Relaxed structures: Y3GaO6

A uniaxial stress strained Y3GaO6 along [100]. Positive strain is tensile. The atoms and the rest of the lattice relaxed, so that the only stress is the imposed one.

Y3GaO6 (Cmc21), relaxed in HSE06 (VASP):
{"group": "Cmc2_1", "cell": {"a": 8.831, "b": 11.085, "c": 5.392}, "sites": [["Ga", "4a", 0, 0.3066, 0.4214], ["O", "4a", 0, 0.2856, 0.7589], ["O", "4a", 0, 0.4597, 0.2775], ["O", "8b", 0.1575, 0.2356, 0.2434], ["O", "8b", 0.1605, 0.0166, 0.7264], ["Y", "4a", 0, 0.1021, 0.0004], ["Y", "8b", 0.1936, 0.3945, 0.954]]}

Y3GaO6 (Cmc21), +0.8% uniaxial strain along [100], relaxed in HSE06 (VASP):
{"group": "Cmc2_1", "cell": {"a": 8.901, "b": 11.063, "c": 5.383}, "sites": [["Ga", "4a", 0, 0.3064, 0.4212], ["O", "4a", 0, 0.2856, 0.7594], ["O", "4a", 0, 0.4596, 0.2761], ["O", "8b", 0.1568, 0.2354, 0.2439], ["O", "8b", 0.1605, 0.0172, 0.7265], ["Y", "4a", 0, 0.1016, 0.0007], ["Y", "8b", 0.1936, 0.3943, 0.9539]]}

Y3GaO6 (Cmc21), +0.8% uniaxial strain along [100], relaxed in PBEsol (VASP):
{"group": "Cmc2_1", "cell": {"a": 8.862, "b": 11.006, "c": 5.37}, "sites": [["Ga", "4a", 0, 0.307, 0.4224], ["O", "4a", 0, 0.2844, 0.7616], ["O", "4a", 0, 0.4617, 0.275], ["O", "8b", 0.1581, 0.2359, 0.2427], ["O", "8b", 0.1603, 0.017, 0.7268], ["Y", "4a", 0, 0.1018, 0.0016], ["Y", "8b", 0.1931, 0.3947, 0.9532]]}

Y3GaO6 (Cmc21), +0.8% uniaxial strain along [100], relaxed in r2SCAN (VASP):
{"group": "Cmc2_1", "cell": {"a": 8.921, "b": 11.079, "c": 5.398}, "sites": [["Ga", "4a", 0, 0.3066, 0.4218], ["O", "4a", 0, 0.2848, 0.76], ["O", "4a", 0, 0.4604, 0.2765], ["O", "8b", 0.1572, 0.2357, 0.2438], ["O", "8b", 0.1605, 0.0174, 0.7263], ["Y", "4a", 0, 0.1018, 0.0005], ["Y", "8b", 0.1933, 0.3945, 0.9535]]}

Y3GaO6 (Cmc21), +1.6% uniaxial strain along [100], relaxed in HSE06 (VASP):
{"group": "Cmc2_1", "cell": {"a": 8.972, "b": 11.043, "c": 5.373}, "sites": [["Ga", "4a", 0, 0.3063, 0.421], ["O", "4a", 0, 0.2855, 0.76], ["O", "4a", 0, 0.4594, 0.2746], ["O", "8b", 0.1562, 0.2351, 0.2443], ["O", "8b", 0.1606, 0.0178, 0.7266], ["Y", "4a", 0, 0.1012, 0.0009], ["Y", "8b", 0.1935, 0.3941, 0.9538]]}

Y3GaO6 (Cmc21), +1.6% uniaxial strain along [100], relaxed in PBEsol (VASP):
{"group": "Cmc2_1", "cell": {"a": 8.932, "b": 10.985, "c": 5.36}, "sites": [["Ga", "4a", 0, 0.3068, 0.4222], ["O", "4a", 0, 0.2843, 0.7622], ["O", "4a", 0, 0.4616, 0.2736], ["O", "8b", 0.1574, 0.2356, 0.2431], ["O", "8b", 0.1604, 0.0176, 0.7269], ["Y", "4a", 0, 0.1013, 0.002], ["Y", "8b", 0.1931, 0.3945, 0.953]]}

Y3GaO6 (Cmc21), +1.6% uniaxial strain along [100], relaxed in r2SCAN (VASP):
{"group": "Cmc2_1", "cell": {"a": 8.991, "b": 11.058, "c": 5.389}, "sites": [["Ga", "4a", 0, 0.3064, 0.4216], ["O", "4a", 0, 0.2848, 0.7606], ["O", "4a", 0, 0.4602, 0.2751], ["O", "8b", 0.1566, 0.2354, 0.2442], ["O", "8b", 0.1606, 0.018, 0.7264], ["Y", "4a", 0, 0.1014, 0.0008], ["Y", "8b", 0.1933, 0.3943, 0.9533]]}

Y3GaO6 (Cmc21), +2.4% uniaxial strain along [100], relaxed in HSE06 (VASP):
{"group": "Cmc2_1", "cell": {"a": 9.042, "b": 11.024, "c": 5.364}, "sites": [["Ga", "4a", 0, 0.3061, 0.4208], ["O", "4a", 0, 0.2855, 0.7605], ["O", "4a", 0, 0.4592, 0.2732], ["O", "8b", 0.1556, 0.2349, 0.2447], ["O", "8b", 0.1606, 0.0183, 0.7267], ["Y", "4a", 0, 0.1009, 0.0011], ["Y", "8b", 0.1936, 0.3939, 0.9537]]}

Y3GaO6 (Cmc21), +2.4% uniaxial strain along [100], relaxed in PBEsol (VASP):
{"group": "Cmc2_1", "cell": {"a": 9.002, "b": 10.963, "c": 5.351}, "sites": [["Ga", "4a", 0, 0.3067, 0.422], ["O", "4a", 0, 0.2843, 0.7628], ["O", "4a", 0, 0.4615, 0.2722], ["O", "8b", 0.1568, 0.2354, 0.2436], ["O", "8b", 0.1605, 0.0182, 0.727], ["Y", "4a", 0, 0.1009, 0.0022], ["Y", "8b", 0.1931, 0.3944, 0.9528]]}

Y3GaO6 (Cmc21), +2.4% uniaxial strain along [100], relaxed in r2SCAN (VASP):
{"group": "Cmc2_1", "cell": {"a": 9.062, "b": 11.037, "c": 5.379}, "sites": [["Ga", "4a", 0, 0.3062, 0.4214], ["O", "4a", 0, 0.2847, 0.7612], ["O", "4a", 0, 0.46, 0.2738], ["O", "8b", 0.156, 0.2352, 0.2446], ["O", "8b", 0.1607, 0.0186, 0.7265], ["Y", "4a", 0, 0.101, 0.001], ["Y", "8b", 0.1932, 0.3941, 0.9531]]}

Y3GaO6 (Cmc21), +2.4% uniaxial strain along [100], other dimensions held, relaxed in HSE06 (VASP):
{"group": "Cmc2_1", "cell": {"a": 9.042, "b": 11.085, "c": 5.392}, "sites": [["Ga", "4a", 0, 0.3061, 0.4206], ["O", "4a", 0, 0.2861, 0.7597], ["O", "4a", 0, 0.4585, 0.2734], ["O", "8b", 0.1555, 0.2348, 0.2448], ["O", "8b", 0.1606, 0.0179, 0.7267], ["Y", "4a", 0, 0.1009, 0.001], ["Y", "8b", 0.1939, 0.3939, 0.9541]]}

Y3GaO6 (Cmc21), +2.4% uniaxial strain along [100], other dimensions held, relaxed in PBEsol (VASP):
{"group": "Cmc2_1", "cell": {"a": 9.002, "b": 11.027, "c": 5.38}, "sites": [["Ga", "4a", 0, 0.3067, 0.4218], ["O", "4a", 0, 0.285, 0.7621], ["O", "4a", 0, 0.4608, 0.273], ["O", "8b", 0.1567, 0.2353, 0.2436], ["O", "8b", 0.1604, 0.0177, 0.7268], ["Y", "4a", 0, 0.101, 0.0019], ["Y", "8b", 0.1934, 0.3943, 0.9532]]}

Y3GaO6 (Cmc21), +2.4% uniaxial strain along [100], other dimensions held, relaxed in r2SCAN (VASP):
{"group": "Cmc2_1", "cell": {"a": 9.062, "b": 11.1, "c": 5.408}, "sites": [["Ga", "4a", 0, 0.3062, 0.4212], ["O", "4a", 0, 0.2853, 0.7604], ["O", "4a", 0, 0.4594, 0.2746], ["O", "8b", 0.1558, 0.2351, 0.2447], ["O", "8b", 0.1606, 0.0181, 0.7263], ["Y", "4a", 0, 0.101, 0.0007], ["Y", "8b", 0.1936, 0.3941, 0.9535]]}
